Relaxed structures: CrMnPd6

In CrMnPd6, one Mn atom in 4 was replaced by Fe, Cu or Zn. All runs used one cell of 32 atoms, in which the atoms and the lattice relaxed.

CrMnPd6 (P4/mmm), spin-polarized, relaxed in r2SCAN:
{"group": "P4/mmm", "cell": {"a": 3.898, "c": 7.787}, "sites": [["Cr", "1a", 0, 0, 0], ["Mn", "1b", 0, 0, 0.5], ["Pd", "1c", 0.5, 0.5, 0], ["Pd", "1d", 0.5, 0.5, 0.5], ["Pd", "4i", 0, 0.5, 0.2481]]}

CrMnPd6 (P4/mmm), spin-polarized, relaxed in r2SCAN+rVV10:
{"group": "P4/mmm", "cell": {"a": 3.879, "c": 7.754}, "sites": [["Cr", "1a", 0, 0, 0], ["Mn", "1b", 0, 0, 0.5], ["Pd", "1c", 0.5, 0.5, 0], ["Pd", "1d", 0.5, 0.5, 0.5], ["Pd", "4i", 0, 0.5, 0.2481]]}

Fe substituting for Mn in CrMnPd6 (P4/mmm), 1 in 4, spin-polarized, relaxed in r2SCAN:
{"group": "I4/mmm", "cell": {"a": 7.777, "c": 15.585}, "sites": [["Cr", "4d", 0, 0.5, 0.25], ["Cr", "4e", 0, 0, 0.2509], ["Fe", "2a", 0, 0, 0], ["Mn", "2b", 0, 0, 0.5], ["Mn", "4c", 0, 0.5, 0], ["Pd", "8f", 0.25, 0.25, 0.25], ["Pd", "8h", 0.247, 0.247, 0], ["Pd", "16n", 0, 0.2481, 0.1253], ["Pd", "16n", 0, 0.2505, 0.3747]]}

Fe substituting for Mn in CrMnPd6 (P4/mmm), 1 in 4, spin-polarized, relaxed in PBEsol:
{"group": "I4/mmm", "cell": {"a": 7.687, "c": 15.311}, "sites": [["Cr", "4d", 0, 0.5, 0.25], ["Cr", "4e", 0, 0, 0.2507], ["Fe", "2a", 0, 0, 0], ["Mn", "2b", 0, 0, 0.5], ["Mn", "4c", 0, 0.5, 0], ["Pd", "8f", 0.25, 0.25, 0.25], ["Pd", "8h", 0.2479, 0.2479, 0], ["Pd", "16n", 0, 0.2485, 0.1261], ["Pd", "16n", 0, 0.2505, 0.3738]]}

Fe substituting for Mn in CrMnPd6 (P4/mmm), 1 in 4, spin-polarized, relaxed in r2SCAN+rVV10:
{"group": "I4/mmm", "cell": {"a": 7.742, "c": 15.502}, "sites": [["Cr", "4d", 0, 0.5, 0.25], ["Cr", "4e", 0, 0, 0.2509], ["Fe", "2a", 0, 0, 0], ["Mn", "2b", 0, 0, 0.5], ["Mn", "4c", 0, 0.5, 0], ["Pd", "8f", 0.25, 0.25, 0.25], ["Pd", "8h", 0.2472, 0.2472, 0], ["Pd", "16n", 0, 0.2482, 0.1254], ["Pd", "16n", 0, 0.2505, 0.3746]]}

Cu substituting for Mn in CrMnPd6 (P4/mmm), 1 in 4, spin-polarized, relaxed in r2SCAN:
{"group": "I4/mmm", "cell": {"a": 7.784, "c": 15.554}, "sites": [["Cr", "4d", 0, 0.5, 0.25], ["Cr", "4e", 0, 0, 0.2502], ["Cu", "2a", 0, 0, 0], ["Mn", "2b", 0, 0, 0.5], ["Mn", "4c", 0, 0.5, 0], ["Pd", "8f", 0.25, 0.25, 0.25], ["Pd", "8h", 0.248, 0.248, 0], ["Pd", "16n", 0, 0.2483, 0.1252], ["Pd", "16n", 0, 0.2504, 0.3744]]}

Cu substituting for Mn in CrMnPd6 (P4/mmm), 1 in 4, spin-polarized, relaxed in PBEsol:
{"group": "I4/mmm", "cell": {"a": 7.683, "c": 15.3}, "sites": [["Cr", "4d", 0, 0.5, 0.25], ["Cr", "4e", 0, 0, 0.2503], ["Cu", "2a", 0, 0, 0], ["Mn", "2b", 0, 0, 0.5], ["Mn", "4c", 0, 0.5, 0], ["Pd", "8f", 0.25, 0.25, 0.25], ["Pd", "8h", 0.2488, 0.2488, 0], ["Pd", "16n", 0, 0.2495, 0.1266], ["Pd", "16n", 0, 0.2502, 0.3737]]}

Cu substituting for Mn in CrMnPd6 (P4/mmm), 1 in 4, spin-polarized, relaxed in r2SCAN+rVV10:
{"group": "I4/mmm", "cell": {"a": 7.747, "c": 15.473}, "sites": [["Cr", "4d", 0, 0.5, 0.25], ["Cr", "4e", 0, 0, 0.2502], ["Cu", "2a", 0, 0, 0], ["Mn", "2b", 0, 0, 0.5], ["Mn", "4c", 0, 0.5, 0], ["Pd", "8f", 0.25, 0.25, 0.25], ["Pd", "8h", 0.248, 0.248, 0], ["Pd", "16n", 0, 0.2484, 0.1253], ["Pd", "16n", 0, 0.2504, 0.3744]]}

Zn substituting for Mn in CrMnPd6 (P4/mmm), 1 in 4, spin-polarized, relaxed in r2SCAN:
{"group": "I4/mmm", "cell": {"a": 7.785, "c": 15.582}, "sites": [["Cr", "4d", 0, 0.5, 0.25], ["Cr", "4e", 0, 0, 0.2506], ["Mn", "2b", 0, 0, 0.5], ["Mn", "4c", 0, 0.5, 0], ["Pd", "8f", 0.25, 0.25, 0.25], ["Pd", "8h", 0.2483, 0.2483, 0], ["Pd", "16n", 0, 0.249, 0.1257], ["Pd", "16n", 0, 0.2505, 0.3744], ["Zn", "2a", 0, 0, 0]]}

Zn substituting for Mn in CrMnPd6 (P4/mmm), 1 in 4, spin-polarized, relaxed in PBEsol:
{"group": "I4/mmm", "cell": {"a": 7.686, "c": 15.335}, "sites": [["Cr", "4d", 0, 0.5, 0.25], ["Cr", "4e", 0, 0, 0.2507], ["Mn", "2b", 0, 0, 0.5], ["Mn", "4c", 0, 0.5, 0], ["Pd", "8f", 0.25, 0.25, 0.25], ["Pd", "8h", 0.2493, 0.2493, 0], ["Pd", "16n", 0, 0.25, 0.127], ["Pd", "16n", 0, 0.2502, 0.3736], ["Zn", "2a", 0, 0, 0]]}

Zn substituting for Mn in CrMnPd6 (P4/mmm), 1 in 4, spin-polarized, relaxed in r2SCAN+rVV10:
{"group": "I4/mmm", "cell": {"a": 7.75, "c": 15.499}, "sites": [["Cr", "4d", 0, 0.5, 0.25], ["Cr", "4e", 0, 0, 0.2506], ["Mn", "2b", 0, 0, 0.5], ["Mn", "4c", 0, 0.5, 0], ["Pd", "8f", 0.25, 0.25, 0.25], ["Pd", "8h", 0.2483, 0.2483, 0], ["Pd", "16n", 0, 0.2491, 0.1258], ["Pd", "16n", 0, 0.2505, 0.3744], ["Zn", "2a", 0, 0, 0]]}
